Relaxed structures: CoNi5

Biaxial strain was applied to CoNi5 in the (0001) plane. Positive strain is tensile. The atoms and the rest of the lattice relaxed, so that the only stress is the imposed one.

CoNi5 (P-62m), -2% biaxial strain in the (0001) plane, spin-polarized, relaxed in PBEsol (VASP):
{"group": "P-62m", "cell": {"a": 4.159, "c": 4.053}, "sites": [["Co", "1a", 0, 0, 0], ["Ni", "2c", "1/3", "2/3", 0], ["Ni", "3g", 0, 0.3326, 0.5]]}

CoNi5 (P-62m), -2% biaxial strain in the (0001) plane, spin-polarized, relaxed in r2SCAN (VASP):
{"group": "P-62m", "cell": {"a": 4.175, "c": 4.079}, "sites": [["Co", "1a", 0, 0, 0], ["Ni", "2c", "1/3", "2/3", 0], ["Ni", "3g", 0, 0.3328, 0.5]]}

CoNi5 (P-62m), -1% biaxial strain in the (0001) plane, spin-polarized, relaxed in PBEsol (VASP):
{"group": "P-62m", "cell": {"a": 4.201, "c": 4.026}, "sites": [["Co", "1a", 0, 0, 0], ["Ni", "2c", "1/3", "2/3", 0], ["Ni", "3g", 0, 0.3325, 0.5]]}

CoNi5 (P-62m), -1% biaxial strain in the (0001) plane, spin-polarized, relaxed in r2SCAN (VASP):
{"group": "P-62m", "cell": {"a": 4.217, "c": 4.052}, "sites": [["Co", "1a", 0, 0, 0], ["Ni", "2c", "1/3", "2/3", 0], ["Ni", "3g", 0, 0.3327, 0.5]]}

CoNi5 (P-62m), +1% biaxial strain in the (0001) plane, spin-polarized, relaxed in PBEsol (VASP):
{"group": "P-62m", "cell": {"a": 4.286, "c": 3.972}, "sites": [["Co", "1a", 0, 0, 0], ["Ni", "2c", "1/3", "2/3", 0], ["Ni", "3g", 0, 0.3323, 0.5]]}

CoNi5 (P-62m), +1% biaxial strain in the (0001) plane, spin-polarized, relaxed in r2SCAN (VASP):
{"group": "P-62m", "cell": {"a": 4.302, "c": 3.994}, "sites": [["Co", "1a", 0, 0, 0], ["Ni", "2c", "1/3", "2/3", 0], ["Ni", "3g", 0, 0.3328, 0.5]]}

CoNi5 (P-62m), +2% biaxial strain in the (0001) plane, spin-polarized, relaxed in PBEsol (VASP):
{"group": "P-62m", "cell": {"a": 4.329, "c": 3.944}, "sites": [["Co", "1a", 0, 0, 0], ["Ni", "2c", "1/3", "2/3", 0], ["Ni", "3g", 0, 0.3322, 0.5]]}

CoNi5 (P-62m), +2% biaxial strain in the (0001) plane, spin-polarized, relaxed in r2SCAN (VASP):
{"group": "P-62m", "cell": {"a": 4.345, "c": 3.965}, "sites": [["Co", "1a", 0, 0, 0], ["Ni", "2c", "1/3", "2/3", 0], ["Ni", "3g", 0, 0.3331, 0.5]]}

CoNi5 (P-62m), +2% biaxial strain in the (0001) plane, other dimensions held, spin-polarized, relaxed in PBEsol (VASP):
{"group": "P-62m", "cell": {"a": 4.329, "c": 3.999}, "sites": [["Co", "1a", 0, 0, 0], ["Ni", "2c", "1/3", "2/3", 0], ["Ni", "3g", 0, 0.3322, 0.5]]}

CoNi5 (P-62m), +2% biaxial strain in the (0001) plane, other dimensions held, spin-polarized, relaxed in r2SCAN (VASP):
{"group": "P-62m", "cell": {"a": 4.345, "c": 4.023}, "sites": [["Co", "1a", 0, 0, 0], ["Ni", "2c", "1/3", "2/3", 0], ["Ni", "3g", 0, 0.3327, 0.5]]}
